Relaxed structures: SnGe4SSe4

In SnGe4SSe4, every Ge atom was replaced by Zn or Cd. Each began in the structure of SnGe4SSe4, and the atoms and the lattice relaxed within its symmetry.

SnGe4SSe4 (R3m), relaxed in r2SCAN+rVV10 (VASP):
{"group": "R3m", "cell": {"a": 3.936, "c": 52.073}, "sites": [["Ge", "3a", 0, 0, 0.1963], ["Ge", "3a", 0, 0, 0.3987], ["Ge", "3a", 0, 0, 0.5953], ["Ge", "3a", 0, 0, 0.7975], ["S", "3a", 0, 0, 0.3002], ["Se", "3a", 0, 0, 0.105], ["Se", "3a", 0, 0, 0.5038], ["Se", "3a", 0, 0, 0.7062], ["Se", "3a", 0, 0, 0.9028], ["Sn", "3a", 0, 0, 0.9944]]}

SnGe4SSe4 (R3m), relaxed in rev-vdW-DF2 (VASP):
{"group": "R3m", "cell": {"a": 3.986, "c": 51.116}, "sites": [["Ge", "3a", 0, 0, 0.202], ["Ge", "3a", 0, 0, 0.4037], ["Ge", "3a", 0, 0, 0.601], ["Ge", "3a", 0, 0, 0.8029], ["S", "3a", 0, 0, 0.7005], ["Se", "3a", 0, 0, 0.0976], ["Se", "3a", 0, 0, 0.2949], ["Se", "3a", 0, 0, 0.4968], ["Se", "3a", 0, 0, 0.8959], ["Sn", "3a", 0, 0, 0.0049]]}

SnZn4SSe4 (R3m), unstable to distortion according to a learned potential, relaxed in r2SCAN+rVV10 (VASP):
{"group": "R3m", "cell": {"a": 3.803, "c": 46.828}, "sites": [["S", "3a", 0, 0, 0.2931], ["Se", "3a", 0, 0, 0.1016], ["Se", "3a", 0, 0, 0.5002], ["Se", "3a", 0, 0, 0.7046], ["Se", "3a", 0, 0, 0.8987], ["Sn", "3a", 0, 0, 0.998], ["Zn", "3a", 0, 0, 0.1996], ["Zn", "3a", 0, 0, 0.4048], ["Zn", "3a", 0, 0, 0.597], ["Zn", "3a", 0, 0, 0.8025]]}

SnZn4SSe4 (R3m), unstable to distortion according to a learned potential, relaxed in rev-vdW-DF2 (VASP):
{"group": "R3m", "cell": {"a": 3.832, "c": 47.108}, "sites": [["S", "3a", 0, 0, 0.7068], ["Se", "3a", 0, 0, 0.1011], ["Se", "3a", 0, 0, 0.2957], ["Se", "3a", 0, 0, 0.4999], ["Se", "3a", 0, 0, 0.8988], ["Sn", "3a", 0, 0, 0.0021], ["Zn", "3a", 0, 0, 0.1974], ["Zn", "3a", 0, 0, 0.4028], ["Zn", "3a", 0, 0, 0.5952], ["Zn", "3a", 0, 0, 0.8004]]}

SnCd4SSe4 (R3m), relaxed in r2SCAN+rVV10 (VASP):
{"group": "R3m", "cell": {"a": 4.028, "c": 49.134}, "sites": [["Cd", "3a", 0, 0, 0.199], ["Cd", "3a", 0, 0, 0.4003], ["Cd", "3a", 0, 0, 0.5985], ["Cd", "3a", 0, 0, 0.7996], ["S", "3a", 0, 0, 0.703], ["Se", "3a", 0, 0, 0.0997], ["Se", "3a", 0, 0, 0.2987], ["Se", "3a", 0, 0, 0.4996], ["Se", "3a", 0, 0, 0.8995], ["Sn", "3a", 0, 0, 0.0021]]}

SnCd4SSe4 (R3m), relaxed in rev-vdW-DF2 (VASP):
{"group": "R3m", "cell": {"a": 4.049, "c": 49.38}, "sites": [["Cd", "3a", 0, 0, 0.199], ["Cd", "3a", 0, 0, 0.4004], ["Cd", "3a", 0, 0, 0.5984], ["Cd", "3a", 0, 0, 0.7997], ["S", "3a", 0, 0, 0.7029], ["Se", "3a", 0, 0, 0.0995], ["Se", "3a", 0, 0, 0.2988], ["Se", "3a", 0, 0, 0.4996], ["Se", "3a", 0, 0, 0.8997], ["Sn", "3a", 0, 0, 0.0021]]}
